Relaxed structures: ZrMoTe8

Films of ZrMoTe8 with (100) faces were cut to different thicknesses. Each has the bulk's composition, and bare surfaces. The in-plane lattice was held at the bulk's, and all atoms relaxed.

ZrMoTe8 (P422), relaxed in PBE (GPAW):
{"group": "P422", "cell": {"a": 6.566, "c": 7.028}, "sites": [["Mo", "1a", 0, 0, 0], ["Te", "8p", 0.1419, 0.3246, 0.2361], ["Zr", "1b", 0, 0, 0.5]]}

The (100) surface of ZrMoTe8 (P422), 6.6 Å film, relaxed in PBE (GPAW):
10
Lattice="6.5667 0 0 0 7.0276 0 0 0 17.2634" pbc="T T F"
Te 0.593 1.677 6.433
Te 5.974 5.351 6.433
Te 4.568 1.651 7.441
Te 1.999 5.376 7.441
Mo 0 0 8.632
Zr 0 3.514 8.632
Te 1.999 1.651 9.823
Te 4.568 5.376 9.823
Te 5.974 1.677 10.83
Te 0.593 5.351 10.83

The (100) surface of ZrMoTe8 (P422), 13.1 Å film, relaxed in PBE (GPAW):
20
Lattice="6.5667 0 0 0 7.0276 0 0 0 23.8327" pbc="T T F"
Te 0.685 1.671 6.603
Te 5.881 5.356 6.603
Te 4.507 1.657 7.645
Te 2.059 5.37 7.645
Mo 0 0 8.769
Zr 0 3.514 8.773
Te 2.176 1.653 9.622
Te 4.391 5.374 9.622
Te 5.56 1.658 10.881
Te 1.007 5.369 10.881
Te 1.007 1.658 12.951
Te 5.56 5.369 12.951
Te 4.391 1.653 14.21
Te 2.176 5.374 14.21
Mo 0 0 15.064
Zr 0 3.514 15.06
Te 2.059 1.657 16.188
Te 4.507 5.37 16.188
Te 5.881 1.671 17.23
Te 0.685 5.356 17.23

The (100) surface of ZrMoTe8 (P422), 19.7 Å film, relaxed in PBE (GPAW):
30
Lattice="6.5667 0 0 0 7.0276 0 0 0 30.402" pbc="T T F"
Te 0.653 1.67 6.547
Te 5.914 5.358 6.547
Te 4.484 1.655 7.649
Te 2.082 5.373 7.649
Mo 0 0 8.741
Zr 0 3.514 8.742
Te 2.16 1.657 9.634
Te 4.407 5.371 9.634
Te 5.545 1.647 10.835
Te 1.022 5.38 10.835
Te 0.911 1.666 13.045
Te 5.656 5.362 13.045
Te 4.441 1.661 14.274
Te 2.126 5.366 14.274
Mo 0 0 15.201
Zr 0 3.514 15.201
Te 2.126 1.661 16.128
Te 4.441 5.366 16.128
Te 5.656 1.666 17.357
Te 0.911 5.362 17.357
Te 1.022 1.647 19.567
Te 5.545 5.38 19.567
Te 4.407 1.657 20.768
Te 2.16 5.371 20.768
Mo 0 0 21.661
Zr 0 3.514 21.66
Te 2.082 1.655 22.753
Te 4.484 5.373 22.753
Te 5.914 1.67 23.855
Te 0.653 5.358 23.855
